Relaxed structures: TiWMo2Co12

In TiWMo2Co12, one Mo atom in 6 was replaced by V or Pb. All runs used one cell of 48 atoms, in which the atoms and the lattice relaxed.

TiWMo2Co12 (P-6m2), relaxed in HISS:
{"group": "P-6m2", "cell": {"a": 5.007, "c": 7.971}, "sites": [["Co", "3j", 0.317, 0.1585, 0], ["Co", "3k", 0.3261, 0.163, 0.5], ["Co", "6n", 0.1593, 0.3186, 0.2471], ["Mo", "2i", "2/3", "1/3", 0.2541], ["Ti", "1d", "1/3", "2/3", 0.5], ["W", "1c", "1/3", "2/3", 0]]}

V substituting for Mo in TiWMo2Co12 (P-6m2), 1 in 6, relaxed in r2SCAN:
{"group": "P31m", "cell": {"a": 8.726, "c": 8.084}, "sites": [["Co", "3c", 0, 0.1702, 0.0015], ["Co", "3c", 0, 0.1708, 0.4983], ["Co", "3c", 0, 0.4927, 0.2485], ["Co", "3c", 0, 0.4928, 0.7515], ["Co", "6d", 0.1591, 0.3312, 0.2486], ["Co", "6d", 0.1593, 0.3329, 0.7515], ["Co", "6d", 0.1609, 0.4938, 0.4998], ["Co", "6d", 0.1613, 0.4942, 0.0002], ["Mo", "1a", 0, 0, 0.7464], ["Mo", "2b", "1/3", "2/3", 0.253], ["Mo", "2b", "1/3", "2/3", 0.7469], ["Ti", "3c", 0, 0.6667, 0.4999], ["V", "1a", 0, 0, 0.2533], ["W", "3c", 0, 0.6667, 0.0004]]}

V substituting for Mo in TiWMo2Co12 (P-6m2), 1 in 6, relaxed in PBEsol:
{"group": "P31m", "cell": {"a": 8.701, "c": 8.058}, "sites": [["Co", "3c", 0, 0.1701, 0.0015], ["Co", "3c", 0, 0.1706, 0.4984], ["Co", "3c", 0, 0.4929, 0.2487], ["Co", "3c", 0, 0.4931, 0.7514], ["Co", "6d", 0.1593, 0.3312, 0.2487], ["Co", "6d", 0.1596, 0.3329, 0.7513], ["Co", "6d", 0.161, 0.4939, 0.4998], ["Co", "6d", 0.1614, 0.4943, 0.0002], ["Mo", "1a", 0, 0, 0.7468], ["Mo", "2b", "1/3", "2/3", 0.2528], ["Mo", "2b", "1/3", "2/3", 0.7471], ["Ti", "3c", 0, 0.6667, 0.4998], ["V", "1a", 0, 0, 0.2531], ["W", "3c", 0, 0.6667, 0.0004]]}

V substituting for Mo in TiWMo2Co12 (P-6m2), 1 in 6, relaxed in HSE06:
{"group": "P31m", "cell": {"a": 8.691, "c": 8.019}, "sites": [["Co", "3c", 0, 0.17, 0.4995], ["Co", "3c", 0, 0.1715, 0.0003], ["Co", "3c", 0, 0.4905, 0.7517], ["Co", "3c", 0, 0.4959, 0.2481], ["Co", "6d", 0.1572, 0.3329, 0.7517], ["Co", "6d", 0.1604, 0.4936, 0.9994], ["Co", "6d", 0.1618, 0.4949, 0.5008], ["Co", "6d", 0.1619, 0.3312, 0.2482], ["Mo", "1a", 0, 0, 0.7464], ["Mo", "2b", "1/3", "2/3", 0.2537], ["Mo", "2b", "1/3", "2/3", 0.7468], ["Ti", "3c", 0, 0.6668, 0.4997], ["V", "1a", 0, 0, 0.2544], ["W", "3c", 0, 0.6669, 0]]}

V substituting for Mo in TiWMo2Co12 (P-6m2), 1 in 6, relaxed in HISS:
{"group": "P31m", "cell": {"a": 8.661, "c": 7.965}, "sites": [["Co", "3c", 0, 0.1692, 0.4969], ["Co", "3c", 0, 0.1736, 0.0022], ["Co", "3c", 0, 0.4922, 0.2472], ["Co", "3c", 0, 0.4923, 0.753], ["Co", "6d", 0.1578, 0.4909, 0.0013], ["Co", "6d", 0.159, 0.3327, 0.7529], ["Co", "6d", 0.159, 0.3313, 0.2468], ["Co", "6d", 0.1628, 0.4959, 0.4989], ["Mo", "1a", 0, 0, 0.7446], ["Mo", "2b", "1/3", "2/3", 0.2539], ["Mo", "2b", "1/3", "2/3", 0.745], ["Ti", "3c", 0, 0.6668, 0.5014], ["V", "1a", 0, 0, 0.2562], ["W", "3c", 0, 0.6667, 0]]}

Pb substituting for Mo in TiWMo2Co12 (P-6m2), 1 in 6, relaxed in r2SCAN:
{"group": "P31m", "cell": {"a": 8.772, "c": 8.141}, "sites": [["Co", "3c", 0, 0.1769, 0.9933], ["Co", "3c", 0, 0.1781, 0.508], ["Co", "3c", 0, 0.494, 0.7518], ["Co", "3c", 0, 0.4944, 0.248], ["Co", "6d", 0.1605, 0.3354, 0.7517], ["Co", "6d", 0.1612, 0.4958, 0.5013], ["Co", "6d", 0.1616, 0.4963, 0.9985], ["Co", "6d", 0.164, 0.3433, 0.248], ["Mo", "1a", 0, 0, 0.7465], ["Mo", "2b", "1/3", "2/3", 0.2529], ["Mo", "2b", "1/3", "2/3", 0.7468], ["Pb", "1a", 0, 0, 0.2532], ["Ti", "3c", 0, 0.6656, 0.5009], ["W", "3c", 0, 0.6661, 0.9993]]}

Pb substituting for Mo in TiWMo2Co12 (P-6m2), 1 in 6, relaxed in PBEsol:
{"group": "P31m", "cell": {"a": 8.748, "c": 8.112}, "sites": [["Co", "3c", 0, 0.1768, 0.9934], ["Co", "3c", 0, 0.1781, 0.5078], ["Co", "3c", 0, 0.4944, 0.7516], ["Co", "3c", 0, 0.4947, 0.2481], ["Co", "6d", 0.1608, 0.3355, 0.7515], ["Co", "6d", 0.1613, 0.496, 0.5012], ["Co", "6d", 0.1617, 0.4963, 0.9986], ["Co", "6d", 0.1642, 0.3431, 0.2482], ["Mo", "1a", 0, 0, 0.747], ["Mo", "2b", "1/3", "2/3", 0.2526], ["Mo", "2b", "1/3", "2/3", 0.7472], ["Pb", "1a", 0, 0, 0.2532], ["Ti", "3c", 0, 0.6658, 0.5009], ["W", "3c", 0, 0.6662, 0.9994]]}

Pb substituting for Mo in TiWMo2Co12 (P-6m2), 1 in 6, relaxed in HSE06:
{"group": "P31m", "cell": {"a": 8.742, "c": 8.079}, "sites": [["Co", "3c", 0, 0.1756, 0.5108], ["Co", "3c", 0, 0.1789, 0.9921], ["Co", "3c", 0, 0.4923, 0.7526], ["Co", "3c", 0, 0.4951, 0.2467], ["Co", "6d", 0.159, 0.4936, 0.9966], ["Co", "6d", 0.1591, 0.3351, 0.7528], ["Co", "6d", 0.1621, 0.4964, 0.5035], ["Co", "6d", 0.1656, 0.3436, 0.2465], ["Mo", "1a", 0, 0, 0.7457], ["Mo", "2b", "1/3", "2/3", 0.2544], ["Mo", "2b", "1/3", "2/3", 0.7463], ["Pb", "1a", 0, 0, 0.2526], ["Ti", "3c", 0, 0.6645, 0.4991], ["W", "3c", 0, 0.6654, 0]]}

Pb substituting for Mo in TiWMo2Co12 (P-6m2), 1 in 6, relaxed in HISS:
{"group": "P31m", "cell": {"a": 8.704, "c": 8.037}, "sites": [["Co", "3c", 0, 0.1765, 0.9915], ["Co", "3c", 0, 0.1776, 0.5101], ["Co", "3c", 0, 0.4905, 0.7512], ["Co", "3c", 0, 0.4958, 0.2477], ["Co", "6d", 0.1571, 0.3348, 0.7513], ["Co", "6d", 0.1604, 0.4954, 0.9968], ["Co", "6d", 0.1605, 0.4954, 0.504], ["Co", "6d", 0.1665, 0.3427, 0.2477], ["Mo", "1a", 0, 0, 0.7464], ["Mo", "2b", "1/3", "2/3", 0.2528], ["Mo", "2b", "1/3", "2/3", 0.7468], ["Pb", "1a", 0, 0, 0.253], ["Ti", "3c", 0, 0.6644, 0.4987], ["W", "3c", 0, 0.6649, 0.0015]]}
